Relaxed structures: ScHf2C3

Films of ScHf2C3 with (10-10) faces were cut to different thicknesses. Each has the bulk's composition, and bare surfaces. Indices refer to the conventional cell of the ordered crystal (P-3m1). On the cubic axes of the simpler crystal in which Sc and Hf aren't told apart, (10-10) is of the type {211}. The in-plane lattice was held at the bulk's, and all atoms relaxed.

The (10-10) surface of ScHf2C3 (P-3m1), 5.7 Å film, relaxed in PBEsol (GPAW):
12
Lattice="3.2677 0 0 0 8.0006 0 0 0 17.7101" pbc="T T F"
C 0 1.046 6.734
Hf 0 5.33 6.746
C 1.634 4.135 7.393
Sc 1.634 7.96 7.543
Hf 0 2.62 8.21
C 0 6.554 8.428
C 1.634 1.447 9.282
Hf 1.634 5.381 9.5
Sc 0 0.04 10.167
C 0 3.865 10.317
Hf 1.634 2.671 10.964
C 1.634 6.954 10.976

The (10-10) surface of ScHf2C3 (P-3m1), 8.5 Å film, relaxed in PBEsol (GPAW):
18
Lattice="3.2677 0 0 0 8.0006 0 0 0 20.5362" pbc="T T F"
C 0 1.084 6.716
Hf 0 5.261 6.699
C 1.634 4.103 7.37
Sc 1.634 7.972 7.526
Hf 0 2.595 8.318
C 0 6.582 8.337
C 1.634 1.383 9.304
Hf 1.634 5.337 9.415
Sc 0 0 10.268
C 0 4 10.268
Hf 1.634 2.663 11.121
C 1.634 6.618 11.232
C 0 1.419 12.199
Hf 0 5.406 12.218
Sc 1.634 0.028 13.01
C 1.634 3.897 13.167
Hf 0 2.74 13.837
C 0 6.917 13.82

The (10-10) surface of ScHf2C3 (P-3m1), 11.3 Å film, relaxed in PBEsol (GPAW):
24
Lattice="3.2677 0 0 0 8.0006 0 0 0 23.3623" pbc="T T F"
C 0 1.086 6.71
Hf 0 5.255 6.68
C 1.634 4.103 7.366
Sc 1.634 7.983 7.513
Hf 0 2.606 8.341
C 0 6.577 8.316
C 1.634 1.394 9.286
Hf 1.634 5.332 9.398
Sc 0 0 10.282
C 0 3.992 10.255
Hf 1.634 2.644 11.179
C 1.634 6.636 11.206
C 0 1.365 12.157
Hf 0 5.357 12.183
Sc 1.634 0 13.08
C 1.634 4.009 13.107
Hf 0 2.668 13.964
C 0 6.607 14.077
C 1.634 1.424 15.046
Hf 1.634 5.395 15.021
Sc 0 0.018 15.849
C 0 3.898 15.997
Hf 1.634 2.746 16.682
C 1.634 6.914 16.652
